Relaxed structures: CdZn3STe3

Biaxial strain was applied to CdZn3STe3 in the (001) plane. Positive strain is tensile. Indices refer to the conventional cell of the ordered crystal (Pm). The atoms and the rest of the lattice relaxed, so that the only stress is the imposed one.

CdZn3STe3 (Pm), -1% biaxial strain in the (001) plane, relaxed in PBE (VASP):
{"group": "Pm", "cell": {"a": 10.182, "b": 4.272, "c": 10.399, "beta": 93.13}, "sites": [["Cd", "1a", 0.3147, 0, 0.187], ["Cd", "1a", 0.8549, 0, 0.6617], ["S", "1a", 0.2189, 0, 0.4137], ["S", "1b", 0.9985, 0.5, 0.6374], ["Te", "1a", 0.1349, 0, 0.9661], ["Te", "1a", 0.6405, 0, 0.4747], ["Te", "1a", 0.7291, 0, 0.9], ["Te", "1b", 0.3898, 0.5, 0.7199], ["Te", "1b", 0.4862, 0.5, 0.1455], ["Te", "1b", 0.9129, 0.5, 0.2414], ["Zn", "1a", 0.4002, 0, 0.5684], ["Zn", "1a", 0.9154, 0, 0.0897], ["Zn", "1b", 0.1, 0.5, 0.4374], ["Zn", "1b", 0.1538, 0.5, 0.816], ["Zn", "1b", 0.5758, 0.5, 0.91], ["Zn", "1b", 0.6745, 0.5, 0.331]]}

CdZn3STe3 (Pm), +1% biaxial strain in the (001) plane, relaxed in PBE (VASP):
{"group": "Pm", "cell": {"a": 10.21, "b": 4.359, "c": 10.388, "beta": 93.07}, "sites": [["Cd", "1a", 0.185, 0, 0.3176], ["Cd", "1a", 0.661, 0, 0.8581], ["S", "1a", 0.414, 0, 0.2179], ["S", "1b", 0.6383, 0.5, 0.9979], ["Te", "1a", 0.4757, 0, 0.6407], ["Te", "1a", 0.9006, 0, 0.7274], ["Te", "1a", 0.9661, 0, 0.1335], ["Te", "1b", 0.147, 0.5, 0.4846], ["Te", "1b", 0.2413, 0.5, 0.9106], ["Te", "1b", 0.7193, 0.5, 0.3893], ["Zn", "1a", 0.0901, 0, 0.9151], ["Zn", "1a", 0.5678, 0, 0.3999], ["Zn", "1b", 0.3327, 0.5, 0.6743], ["Zn", "1b", 0.4358, 0.5, 0.1001], ["Zn", "1b", 0.8164, 0.5, 0.155], ["Zn", "1b", 0.9089, 0.5, 0.578]]}

CdZn3STe3 (Pm), +2% biaxial strain in the (001) plane, relaxed in PBE (VASP):
{"group": "Pm", "cell": {"a": 10.119, "b": 4.402, "c": 10.491, "beta": 93.01}, "sites": [["Cd", "1a", 0.1843, 0, 0.3189], ["Cd", "1a", 0.6609, 0, 0.859], ["S", "1a", 0.4142, 0, 0.2173], ["S", "1b", 0.639, 0.5, 0.9973], ["Te", "1a", 0.4758, 0, 0.641], ["Te", "1a", 0.9012, 0, 0.7264], ["Te", "1a", 0.9659, 0, 0.1333], ["Te", "1b", 0.148, 0.5, 0.4837], ["Te", "1b", 0.241, 0.5, 0.9099], ["Te", "1b", 0.7188, 0.5, 0.3892], ["Zn", "1a", 0.09, 0, 0.9154], ["Zn", "1a", 0.5673, 0, 0.3998], ["Zn", "1b", 0.3332, 0.5, 0.6746], ["Zn", "1b", 0.4354, 0.5, 0.0999], ["Zn", "1b", 0.8165, 0.5, 0.1557], ["Zn", "1b", 0.9085, 0.5, 0.5786]]}

CdZn3STe3 (Pm), +2% biaxial strain in the (001) plane, other dimensions held, relaxed in PBE (VASP):
{"group": "Pm", "cell": {"a": 10.304, "b": 4.402, "c": 10.491, "beta": 93.17}, "sites": [["Cd", "1a", 0.185, 0, 0.3185], ["Cd", "1a", 0.661, 0, 0.8576], ["S", "1a", 0.4136, 0, 0.2185], ["S", "1b", 0.6384, 0.5, 0.998], ["Te", "1a", 0.4753, 0, 0.6407], ["Te", "1a", 0.9006, 0, 0.7275], ["Te", "1a", 0.9662, 0, 0.1336], ["Te", "1b", 0.147, 0.5, 0.4845], ["Te", "1b", 0.2409, 0.5, 0.91], ["Te", "1b", 0.7194, 0.5, 0.3892], ["Zn", "1a", 0.0898, 0, 0.9159], ["Zn", "1a", 0.5681, 0, 0.3994], ["Zn", "1b", 0.3328, 0.5, 0.6741], ["Zn", "1b", 0.4361, 0.5, 0.0992], ["Zn", "1b", 0.8163, 0.5, 0.1551], ["Zn", "1b", 0.9094, 0.5, 0.5783]]}
